Relaxed structures: MgZnSnSe4

In MgZnSnSe4, every Sn atom was replaced by Si, Ge or Hf. Each began in the structure of MgZnSnSe4, and the atoms and the lattice relaxed within its symmetry.

MgZnSnSe4 (C2/m), unstable to distortion according to a learned potential, relaxed in PBE (GPAW):
{"group": "C2/m", "cell": {"a": 13.243, "b": 7.861, "c": 6.862, "beta": 99.34}, "sites": [["Mg", "4f", 0.25, 0.25, 0.5], ["Se", "4i", 0.1336, 0, 0.286], ["Se", "4i", 0.1385, 0.5, 0.3264], ["Se", "8j", 0.1298, 0.2353, 0.8016], ["Sn", "4i", 0.2387, 0.5, 0.978], ["Zn", "2a", 0, 0, 0], ["Zn", "2d", 0, 0.5, 0.5]]}

MgZnGeSe4 (C2/m), held on the lattice of MgZnSnSe4, relaxed in PBE (GPAW):
{"group": "C2/m", "cell": {"a": 13.243, "b": 7.859, "c": 6.863, "beta": 99.34}, "sites": [["Ge", "4i", 0.2485, 0, 0.0354], ["Mg", "4f", 0.25, 0.25, 0.5], ["Se", "4i", 0.1338, 0, 0.2859], ["Se", "4i", 0.1362, 0.5, 0.33], ["Se", "8j", 0.1397, 0.2328, 0.8156], ["Zn", "2a", 0, 0, 0], ["Zn", "2d", 0, 0.5, 0.5]]}
